Relaxed structures: Ru2Co2PtAl5

A uniaxial stress strained Ru2Co2PtAl5 along [001]. Positive strain is tensile. The atoms and the rest of the lattice relaxed, so that the only stress is the imposed one.

Ru2Co2PtAl5 (P4mm), -2.4% uniaxial strain along [001], spin-polarized, relaxed in PBE (VASP):
{"group": "P4mm", "cell": {"a": 3.008, "c": 14.28}, "sites": [["Al", "1a", 0, 0, 0.0122], ["Al", "1a", 0, 0, 0.2011], ["Al", "1a", 0, 0, 0.4013], ["Al", "1a", 0, 0, 0.5942], ["Al", "1a", 0, 0, 0.7913], ["Co", "1b", 0.5, 0.5, 0.1012], ["Co", "1b", 0.5, 0.5, 0.4983], ["Pt", "1b", 0.5, 0.5, 0.9043], ["Ru", "1b", 0.5, 0.5, 0.3003], ["Ru", "1b", 0.5, 0.5, 0.6957]]}

Ru2Co2PtAl5 (P4mm), -1.2% uniaxial strain along [001], spin-polarized, relaxed in PBE (VASP):
{"group": "P4mm", "cell": {"a": 2.996, "c": 14.455}, "sites": [["Al", "1a", 0, 0, 0.0126], ["Al", "1a", 0, 0, 0.201], ["Al", "1a", 0, 0, 0.4016], ["Al", "1a", 0, 0, 0.594], ["Al", "1a", 0, 0, 0.7911], ["Co", "1b", 0.5, 0.5, 0.1012], ["Co", "1b", 0.5, 0.5, 0.4983], ["Pt", "1b", 0.5, 0.5, 0.9042], ["Ru", "1b", 0.5, 0.5, 0.3003], ["Ru", "1b", 0.5, 0.5, 0.6957]]}

Ru2Co2PtAl5 (P4mm), +1.2% uniaxial strain along [001], spin-polarized, relaxed in PBE (VASP):
{"group": "P4mm", "cell": {"a": 2.974, "c": 14.807}, "sites": [["Al", "1a", 0, 0, 0.0133], ["Al", "1a", 0, 0, 0.2008], ["Al", "1a", 0, 0, 0.402], ["Al", "1a", 0, 0, 0.5935], ["Al", "1a", 0, 0, 0.7906], ["Co", "1b", 0.5, 0.5, 0.1014], ["Co", "1b", 0.5, 0.5, 0.4983], ["Pt", "1b", 0.5, 0.5, 0.904], ["Ru", "1b", 0.5, 0.5, 0.3005], ["Ru", "1b", 0.5, 0.5, 0.6954]]}

Ru2Co2PtAl5 (P4mm), +2.4% uniaxial strain along [001], spin-polarized, relaxed in PBE (VASP):
{"group": "P4mm", "cell": {"a": 2.963, "c": 14.982}, "sites": [["Al", "1a", 0, 0, 0.0137], ["Al", "1a", 0, 0, 0.2008], ["Al", "1a", 0, 0, 0.4022], ["Al", "1a", 0, 0, 0.5933], ["Al", "1a", 0, 0, 0.7904], ["Co", "1b", 0.5, 0.5, 0.1016], ["Co", "1b", 0.5, 0.5, 0.4983], ["Pt", "1b", 0.5, 0.5, 0.9039], ["Ru", "1b", 0.5, 0.5, 0.3007], ["Ru", "1b", 0.5, 0.5, 0.6952]]}

Ru2Co2PtAl5 (P4mm), +2.4% uniaxial strain along [001], other dimensions held, spin-polarized, relaxed in PBE (VASP):
{"group": "P4mm", "cell": {"a": 2.985, "c": 14.982}, "sites": [["Al", "1a", 0, 0, 0.0134], ["Al", "1a", 0, 0, 0.201], ["Al", "1a", 0, 0, 0.4019], ["Al", "1a", 0, 0, 0.5937], ["Al", "1a", 0, 0, 0.7904], ["Co", "1b", 0.5, 0.5, 0.1013], ["Co", "1b", 0.5, 0.5, 0.4984], ["Pt", "1b", 0.5, 0.5, 0.904], ["Ru", "1b", 0.5, 0.5, 0.3006], ["Ru", "1b", 0.5, 0.5, 0.6954]]}
